Relaxed structures: Pb2TiBiSe6

Biaxial strain was applied to Pb2TiBiSe6 in the (0001) plane. Positive strain is tensile. Indices refer to the conventional cell of the ordered crystal (R-3). The atoms and the rest of the lattice relaxed, so that the only stress is the imposed one.

Pb2TiBiSe6 (R-3), -1% biaxial strain in the (0001) plane, relaxed in r2SCAN (VASP):
{"group": "R-3", "cell": {"a": 7.251, "c": 18.67}, "sites": [["Bi", "3a", 0, 0, 0], ["Pb", "6c", 0, 0, 0.3044], ["Se", "18f", 0.0274, 0.6293, 0.2456], ["Ti", "3b", 0, 0, 0.5]]}

Pb2TiBiSe6 (R-3), -1% biaxial strain in the (0001) plane, relaxed in PBEsol (VASP):
{"group": "R-3", "cell": {"a": 7.152, "c": 18.595}, "sites": [["Bi", "3a", 0, 0, 0], ["Pb", "6c", 0, 0, 0.3072], ["Se", "18f", 0.0253, 0.6323, 0.2439], ["Ti", "3b", 0, 0, 0.5]]}

Pb2TiBiSe6 (R-3), -2% biaxial strain in the (0001) plane, relaxed in r2SCAN (VASP):
{"group": "R-3", "cell": {"a": 7.178, "c": 18.882}, "sites": [["Bi", "3a", 0, 0, 0], ["Pb", "6c", 0, 0, 0.3064], ["Se", "18f", 0.0251, 0.6312, 0.2445], ["Ti", "3b", 0, 0, 0.5]]}

Pb2TiBiSe6 (R-3), -2% biaxial strain in the (0001) plane, relaxed in PBEsol (VASP):
{"group": "R-3", "cell": {"a": 7.079, "c": 18.79}, "sites": [["Bi", "3a", 0, 0, 0], ["Pb", "6c", 0, 0, 0.3094], ["Se", "18f", 0.0222, 0.388, 0.2426], ["Ti", "3b", 0, 0, 0.5]]}

Pb2TiBiSe6 (R-3), -3% biaxial strain in the (0001) plane, relaxed in r2SCAN (VASP):
{"group": "R-3", "cell": {"a": 7.104, "c": 19.083}, "sites": [["Bi", "3a", 0, 0, 0], ["Pb", "6c", 0, 0, 0.3084], ["Se", "18f", 0.0226, 0.3894, 0.2434], ["Ti", "3b", 0, 0, 0.5]]}

Pb2TiBiSe6 (R-3), -3% biaxial strain in the (0001) plane, relaxed in PBEsol (VASP):
{"group": "R-3", "cell": {"a": 7.007, "c": 18.965}, "sites": [["Bi", "3a", 0, 0, 0], ["Pb", "6c", 0, 0, 0.3115], ["Se", "18f", 0.019, 0.3826, 0.2413], ["Ti", "3b", 0, 0, 0.5]]}

Pb2TiBiSe6 (R-3), -3% biaxial strain in the (0001) plane, other dimensions held, relaxed in r2SCAN (VASP):
{"group": "R-3", "cell": {"a": 7.104, "c": 18.455}, "sites": [["Bi", "3a", 0, 0, 0], ["Pb", "6c", 0, 0, 0.3054], ["Se", "18f", 0.0207, 0.3886, 0.2427], ["Ti", "3b", 0, 0, 0.5]]}

Pb2TiBiSe6 (R-3), -3% biaxial strain in the (0001) plane, other dimensions held, relaxed in PBEsol (VASP):
{"group": "R-3", "cell": {"a": 7.007, "c": 18.382}, "sites": [["Bi", "3a", 0, 0, 0], ["Pb", "6c", 0, 0, 0.3102], ["Se", "18f", 0.0151, 0.3783, 0.2394], ["Ti", "3b", 0, 0, 0.5]]}
